Relaxed structures: HfSi

Shear strain was applied to HfSi between [001] and [010]. The strain is the decrease of the right angle between them, in hundredths of a radian. Only the atoms relaxed in the strained cells.

HfSi (Pnma), +1.5% shear strain between [001] and [010], relaxed in PBEsol (GPAW):
{"group": "P2_1/c", "cell": {"a": 3.765, "b": 6.842, "c": 6.382, "beta": 125.29}, "sites": [["Hf", "4e", 0.3771, 0.6756, 0.6262], ["Si", "4e", 0.1096, 0.0431, 0.3597]]}

HfSi (Pnma), +3% shear strain between [001] and [010], relaxed in PBEsol (GPAW):
{"group": "P2_1/c", "cell": {"a": 3.765, "b": 6.842, "c": 6.337, "beta": 124.72}, "sites": [["Hf", "4e", 0.3781, 0.6757, 0.6262], ["Si", "4e", 0.1093, 0.0431, 0.3596]]}

HfSi (Pnma), +4.5% shear strain between [001] and [010], relaxed in PBEsol (GPAW):
{"group": "P2_1/c", "cell": {"a": 3.766, "b": 6.842, "c": 6.291, "beta": 124.15}, "sites": [["Hf", "4e", 0.3791, 0.6758, 0.6262], ["Si", "4e", 0.109, 0.0432, 0.3594]]}
